Computed properties of In7As6Sb (I-4m2)

This crystal was modelled from Ga7As6Sb (I-4m2; itself made from GaAs by substitution) by replacing Ga by In.

Method
We optimised the atoms and lattice with plane-wave PBEsol in VASP, keeping the symmetry. For comparison we relaxed it with the machine-learned potential PET-OMAD-S.

Computing times, on virtual CPUs of a shared server
Method | k-points | One run
PBEsol (VASP) | 6×6×6 | 3 min on 8 CPUs
r2SCAN (VASP) | 6×6×6 | 17 min on 12 CPUs
PET-OMAD-S | n/a | under 1 s on 1 CPU
One run is the wall time to compute the 14-atom cell from scratch, at fixed geometry with those k-points, plus any analysis of its bands, orbitals and charges, which differs between methods.

Structure
The crystal is tetragonal (I-4m2). Its primitive cell in fractional coordinates:
a, b, c = 4.36, 4.36, 21.673 Å; α, β, γ = 95.77°, 84.23°, 90°
In 0.8602 0.1398 0.2797
In 0.2901 0.7099 0.4198
In 0.7099 0.2901 0.5802
In 0.1398 0.8602 0.7203
In 0.5699 0.4301 0.8602
In 0 0 0
In 0.4301 0.5699 0.1398
As 0.6749 0.8251 0.6502
As 0.1049 0.3951 0.7902
As 0.535 0.965 0.9301
As 0.965 0.535 0.0699
As 0.3951 0.1049 0.2098
As 0.8251 0.6749 0.3498
Sb 0.25 0.25 0.5

Properties
Property | Method and value
Formation energy (eV/atom) | PBEsol gives −0.167, PET-OMAD-S gives −0.173
Volume per atom (Å³) | PBEsol gives 29.13, PET-OMAD-S gives 29.12
Bulk modulus (GPa) | PET-OMAD-S gives 50

It has no band gap in PBEsol.

Stability
At 0 K, PET-OMAD-S finds no imaginary vibration in a supercell of 56 atoms.